In3GaSe2S2 (P3m1)

The starting structure is that of InSe (P-6m2), with 1/2 of the Se replaced by S and 1/4 of the In replaced by Ga in one ordered arrangement.

PBE+D3(BJ): plane-wave DFT (our DFT code), gave the structure
HSE06@PBE: hybrid DFT (GPAW), at the PBE+D3(BJ) geometry
PET-MAD-S 1.6+D3(BJ): machine-learned potential, relaxed for itself

Computing times, on virtual CPUs of a shared Intel Xeon (Granite Rapids) server
Method | k-points | One run
PBE+D3(BJ) (our DFT code) | 8×8×2 | 63 s on 1 CPU
SCAN (VASP) | 8×8×2 | not given
HSE06@PBE (GPAW) | 4×4×1 | not given
PET-MAD-S 1.6+D3(BJ) | n/a | under 1 s on 1 CPU
One run is the wall time to compute the 8-atom cell from scratch, at fixed geometry with those k-points, plus any analysis of its bands, orbitals and charges, which differs between methods.

The formation energy's elemental references include the S8 molecule.

data_In3GaSe2S2
_symmetry_space_group_name_H-M 'P3m1'
_symmetry_Int_Tables_number 156
_cell_length_a 3.884
_cell_length_b 3.884
_cell_length_c 16.242
_cell_angle_alpha 90
_cell_angle_beta 90
_cell_angle_gamma 120
loop_
_atom_site_label
_atom_site_fract_x
_atom_site_fract_y
_atom_site_fract_z
S1 0.6667 0.3333 0.8557
S2 0.6667 0.3333 0.1491
Ga1 0.3333 0.6667 0.9143
Se1 0.3333 0.6667 0.6709
Se2 0.3333 0.6667 0.3314
In1 0 0 0.5868
In2 0 0 0.4154
In3 0.3333 0.6667 0.0764

At 0 K, PBE+D3(BJ) finds no imaginary vibration at the zone centre.

Property | PBE+D3(BJ) | HSE06@PBE | PET-MAD-S 1.6+D3(BJ)
Band gap (eV) | 0.39 | 1.01 | n/a
Formation energy (eV/atom) | −0.533 | n/a | −0.692
Volume per atom (Å³) | 26.52 | n/a | 26.54
Bulk modulus (GPa) | 29 | n/a | 32
Harmonic-mean electron mass (m_e) | 0.107 | n/a | n/a

In PBE+D3(BJ) the gap is direct; the valence edge is mainly S p and Se p.